Relaxed structures: Pt2Sn3

The amount of Ag in Pt2Sn3 was varied, by putting it in place of one Sn atom (10-fold site) in cells of 30 and 10 atoms. In each cell the atoms and the lattice relaxed.

Pt2Sn3 (P63/mmc), relaxed in r2SCAN+D3(BJ):
{"group": "P6_3/mmc", "cell": {"a": 4.346, "c": 13.004}, "sites": [["Pt", "4f", "1/3", "2/3", 0.1431], ["Sn", "2b", 0, 0, 0.25], ["Sn", "4f", "1/3", "2/3", 0.5708]]}

Ag substituting for Sn (10-fold site) in Pt2Sn3 (P63/mmc), 5.56% Ag, relaxed in r2SCAN:
{"group": "P31m", "cell": {"a": 7.509, "c": 13.161}, "sites": [["Ag", "1a", 0, 0, 0.5633], ["Pt", "1a", 0, 0, 0.1372], ["Pt", "1a", 0, 0, 0.3437], ["Pt", "2b", "1/3", "2/3", 0.1458], ["Pt", "2b", "1/3", "2/3", 0.3607], ["Pt", "3c", 0, 0.3352, 0.8572], ["Pt", "3c", 0, 0.3438, 0.6465], ["Sn", "1a", 0, 0, 0.9279], ["Sn", "2b", "1/3", "2/3", 0.5699], ["Sn", "2b", "1/3", "2/3", 0.9281], ["Sn", "3c", 0, 0.3188, 0.4355], ["Sn", "3c", 0, 0.3351, 0.0702], ["Sn", "3c", 0, 0.6613, 0.2525], ["Sn", "3c", 0, 0.6762, 0.7446]]}

Ag substituting for Sn (10-fold site) in Pt2Sn3 (P63/mmc), 5.56% Ag, relaxed in PBEsol:
{"group": "P31m", "cell": {"a": 7.479, "c": 13.097}, "sites": [["Ag", "1a", 0, 0, 0.562], ["Pt", "1a", 0, 0, 0.1374], ["Pt", "1a", 0, 0, 0.343], ["Pt", "2b", "1/3", "2/3", 0.1467], ["Pt", "2b", "1/3", "2/3", 0.3606], ["Pt", "3c", 0, 0.3358, 0.8566], ["Pt", "3c", 0, 0.3414, 0.6468], ["Sn", "1a", 0, 0, 0.9274], ["Sn", "2b", "1/3", "2/3", 0.5706], ["Sn", "2b", "1/3", "2/3", 0.9281], ["Sn", "3c", 0, 0.3183, 0.4356], ["Sn", "3c", 0, 0.3352, 0.0704], ["Sn", "3c", 0, 0.6614, 0.2525], ["Sn", "3c", 0, 0.676, 0.7441]]}

Ag substituting for Sn (10-fold site) in Pt2Sn3 (P63/mmc), 5.56% Ag, relaxed in r2SCAN+D3(BJ):
{"group": "P31m", "cell": {"a": 7.469, "c": 13.103}, "sites": [["Ag", "1a", 0, 0, 0.563], ["Pt", "1a", 0, 0, 0.1373], ["Pt", "1a", 0, 0, 0.3436], ["Pt", "2b", "1/3", "2/3", 0.1459], ["Pt", "2b", "1/3", "2/3", 0.3605], ["Pt", "3c", 0, 0.3356, 0.857], ["Pt", "3c", 0, 0.3432, 0.6465], ["Sn", "1a", 0, 0, 0.9278], ["Sn", "2b", "1/3", "2/3", 0.5698], ["Sn", "2b", "1/3", "2/3", 0.9285], ["Sn", "3c", 0, 0.3188, 0.4356], ["Sn", "3c", 0, 0.335, 0.07], ["Sn", "3c", 0, 0.6615, 0.2524], ["Sn", "3c", 0, 0.6759, 0.7448]]}

Ag substituting for Sn (10-fold site) in Pt2Sn3 (P63/mmc), 5.56% Ag, relaxed in HSE06:
{"group": "P31m", "cell": {"a": 7.488, "c": 13.135}, "sites": [["Ag", "1a", 0, 0, 0.5638], ["Pt", "1a", 0, 0, 0.1375], ["Pt", "1a", 0, 0, 0.344], ["Pt", "2b", "1/3", "2/3", 0.1457], ["Pt", "2b", "1/3", "2/3", 0.36], ["Pt", "3c", 0, 0.3344, 0.8571], ["Pt", "3c", 0, 0.3458, 0.6466], ["Sn", "1a", 0, 0, 0.9287], ["Sn", "2b", "1/3", "2/3", 0.5693], ["Sn", "2b", "1/3", "2/3", 0.9279], ["Sn", "3c", 0, 0.3193, 0.4355], ["Sn", "3c", 0, 0.3353, 0.0699], ["Sn", "3c", 0, 0.6618, 0.2522], ["Sn", "3c", 0, 0.6768, 0.7453]]}

Ag substituting for Sn (10-fold site) in Pt2Sn3 (P63/mmc), 5.56% Ag, relaxed in HISS:
{"group": "P31m", "cell": {"a": 7.452, "c": 13.088}, "sites": [["Ag", "1a", 0, 0, 0.5641], ["Pt", "1a", 0, 0, 0.1378], ["Pt", "1a", 0, 0, 0.3447], ["Pt", "2b", "1/3", "2/3", 0.1453], ["Pt", "2b", "1/3", "2/3", 0.3595], ["Pt", "3c", 0, 0.3342, 0.8572], ["Pt", "3c", 0, 0.3472, 0.6466], ["Sn", "1a", 0, 0, 0.9294], ["Sn", "2b", "1/3", "2/3", 0.5685], ["Sn", "2b", "1/3", "2/3", 0.9284], ["Sn", "3c", 0, 0.3198, 0.4358], ["Sn", "3c", 0, 0.3352, 0.0693], ["Sn", "3c", 0, 0.6623, 0.252], ["Sn", "3c", 0, 0.6769, 0.746]]}

Ag substituting for Sn (10-fold site) in Pt2Sn3 (P63/mmc), 16.7% Ag, relaxed in r2SCAN:
10
Lattice="4.2551 0 0 -2.1275 3.685 0 0 0 13.4931" pbc="T T T"
Sn 2.128 1.228 0.921
Pt 0 2.457 1.939
Sn 0 0 3.429
Pt 0 2.457 4.719
Sn 2.128 1.228 6.048
Ag 0 2.457 7.527
Pt 2.128 1.228 8.815
Sn 0 0 9.958
Pt 2.128 1.228 11.574
Sn 0 2.457 12.536

Ag substituting for Sn (10-fold site) in Pt2Sn3 (P63/mmc), 16.7% Ag, relaxed in PBEsol:
10
Lattice="4.236 0 0 -2.118 3.6685 0 0 0 13.4112" pbc="T T T"
Sn 2.118 1.223 0.916
Pt 0 2.446 1.939
Sn 0 0 3.41
Pt 0 2.446 4.695
Sn 2.118 1.223 6.014
Ag 0 2.446 7.483
Pt 2.118 1.223 8.756
Sn 0 0 9.894
Pt 2.118 1.223 11.491
Sn 0 2.446 12.458

Ag substituting for Sn (10-fold site) in Pt2Sn3 (P63/mmc), 16.7% Ag, relaxed in r2SCAN+D3(BJ):
10
Lattice="4.2308 0 0 -2.1154 3.664 0 0 0 13.4395" pbc="T T T"
Sn 2.115 1.221 0.913
Pt 0 2.443 1.932
Sn 0 0 3.414
Pt 0 2.443 4.701
Sn 2.115 1.221 6.024
Ag 0 2.443 7.497
Pt 2.115 1.221 8.777
Sn 0 0 9.924
Pt 2.115 1.221 11.526
Sn 0 2.443 12.49

Ag substituting for Sn (10-fold site) in Pt2Sn3 (P63/mmc), 16.7% Ag, relaxed in HSE06:
10
Lattice="4.2423 0 0 -2.1212 3.674 0 0 0 13.5016" pbc="T T T"
Sn 2.121 1.225 0.916
Pt 0 2.449 1.934
Sn 0 0 3.422
Pt 0 2.449 4.71
Sn 2.121 1.225 6.051
Ag 0 2.449 7.526
Pt 2.121 1.225 8.831
Sn 0 0 9.984
Pt 2.121 1.225 11.585
Sn 0 2.449 12.549

Ag substituting for Sn (10-fold site) in Pt2Sn3 (P63/mmc), 16.7% Ag, relaxed in HISS:
10
Lattice="4.2215 0 0 -2.1108 3.656 0 0 0 13.469" pbc="T T T"
Sn 2.111 1.219 0.906
Pt 0 2.437 1.922
Sn 0 0 3.408
Pt 0 2.437 4.692
Sn 2.111 1.219 6.038
Ag 0 2.437 7.501
Pt 2.111 1.219 8.816
Sn 0 0 9.97
Pt 2.111 1.219 11.564
Sn 0 2.437 12.529
